Relaxed structures: Be3ZnO4

A uniaxial stress strained Be3ZnO4 along [010]. Positive strain is tensile. Indices refer to the conventional cell of the ordered crystal (Amm2). The atoms and the rest of the lattice relaxed, so that the only stress is the imposed one.

Be3ZnO4 (Amm2), relaxed in PBE (VASP):
{"group": "Amm2", "cell": {"a": 2.799, "b": 6.794, "c": 7.273}, "sites": [["Be", "2b", 0.5, 0, 0.1816], ["Be", "4d", 0, 0.1716, 0.4984], ["O", "2a", 0, 0, 0.308], ["O", "2a", 0, 0, 0.6475], ["O", "4e", 0.5, 0.1979, 0.0212], ["Zn", "2b", 0.5, 0, 0.8236]]}

Be3ZnO4 (Amm2), +0.75% uniaxial strain along [010], relaxed in PBE (VASP):
{"group": "Amm2", "cell": {"a": 2.795, "b": 6.845, "c": 7.261}, "sites": [["Be", "2b", 0.5, 0, 0.1818], ["Be", "4d", 0, 0.1714, 0.4985], ["O", "2a", 0, 0, 0.3078], ["O", "2a", 0, 0, 0.6471], ["O", "4e", 0.5, 0.1979, 0.021], ["Zn", "2b", 0.5, 0, 0.8242]]}

Be3ZnO4 (Amm2), +1.5% uniaxial strain along [010], relaxed in PBE (VASP):
{"group": "Amm2", "cell": {"a": 2.791, "b": 6.896, "c": 7.249}, "sites": [["Be", "2b", 0.5, 0, 0.1819], ["Be", "4d", 0, 0.1713, 0.4986], ["O", "2a", 0, 0, 0.3075], ["O", "2a", 0, 0, 0.6467], ["O", "4e", 0.5, 0.198, 0.0209], ["Zn", "2b", 0.5, 0, 0.8248]]}

Be3ZnO4 (Amm2), +2.25% uniaxial strain along [010], relaxed in PBE (VASP):
{"group": "Amm2", "cell": {"a": 2.787, "b": 6.946, "c": 7.237}, "sites": [["Be", "2b", 0.5, 0, 0.1821], ["Be", "4d", 0, 0.1712, 0.4988], ["O", "2a", 0, 0, 0.3072], ["O", "2a", 0, 0, 0.6463], ["O", "4e", 0.5, 0.1981, 0.0207], ["Zn", "2b", 0.5, 0, 0.8254]]}

Be3ZnO4 (Amm2), +2.25% uniaxial strain along [010], other dimensions held, relaxed in PBE (VASP):
{"group": "Amm2", "cell": {"a": 2.799, "b": 6.946, "c": 7.273}, "sites": [["Be", "2b", 0.5, 0, 0.1823], ["Be", "4d", 0, 0.1714, 0.4991], ["O", "2a", 0, 0, 0.3073], ["O", "2a", 0, 0, 0.6464], ["O", "4e", 0.5, 0.198, 0.0204], ["Zn", "2b", 0.5, 0, 0.8249]]}
